SnWO5 (Pmc21)

SnWO5 was derived from TiWO5 (Pmc21; itself made from Ta2O5 by substitution) by replacing Ti by Sn.

Method
VASP relaxed the cell in rev-vdW-DF2, with PBE PAW potentials (O, Sn_d, W_sv), a 520 eV cutoff, Gaussian smearing of 0.02 eV. That geometry also served for the hybrid HSE03 (VASP) and r2SCAN+rVV10 (VASP).

Computing times, on virtual CPUs of a shared server
Method | k-points | One run
rev-vdW-DF2 (VASP) | 7×2×4 | 2.5 min on 6 CPUs
r2SCAN+rVV10 (VASP) | 7×2×4 | 9 min on 2 CPUs
HSE03 (VASP) | 4×1×3 | 7.8 min on 2 CPUs
One run is the wall time to compute the 14-atom cell from scratch, at fixed geometry with those k-points, plus any analysis of its bands, orbitals and charges, which differs between methods.

An atom moved by 0.9 Å as the cell relaxed, so its bonds may not be those that it was built with. A machine-learned potential finds that this structure, once disturbed, distorts and gains at least 153 meV per atom. Spin-orbit coupling is left out of the properties listed below, though the crystal holds W.

Structure
The crystal is orthorhombic (Pmc21). Its primitive cell in extended XYZ format, in Å:
14
Lattice="3.4605 0 0 0 11.6833 0 0 0 5.383" pbc="T T T"
O 0 1.795 4.597
O 0 4.072 1.043
O 0 9.888 1.906
O 0 7.611 3.735
O 1.73 10.88 4.669
O 1.73 5.62 5.165
O 1.73 0.803 1.978
O 1.73 6.063 2.473
O 1.73 3.452 3.106
O 1.73 8.231 0.415
Sn 1.73 1.065 3.939
Sn 1.73 10.619 1.248
W 1.73 4.471 1.703
W 1.73 7.212 4.395

Sn has 5 O at 1.98 to 2.53 Å; W has 5 O at 1.73 to 2.24 Å.

Properties
Property | Method and value
Band gap (eV) | rev-vdW-DF2 gives 1.30, HSE03 gives 2.40, r2SCAN+rVV10 gives 1.65
Formation energy (eV/atom) | rev-vdW-DF2 gives −1.783
Volume per atom (Å³) | rev-vdW-DF2 gives 15.55

In rev-vdW-DF2 the gap is indirect; the valence edge is mainly O p; the conduction edge is mainly W d.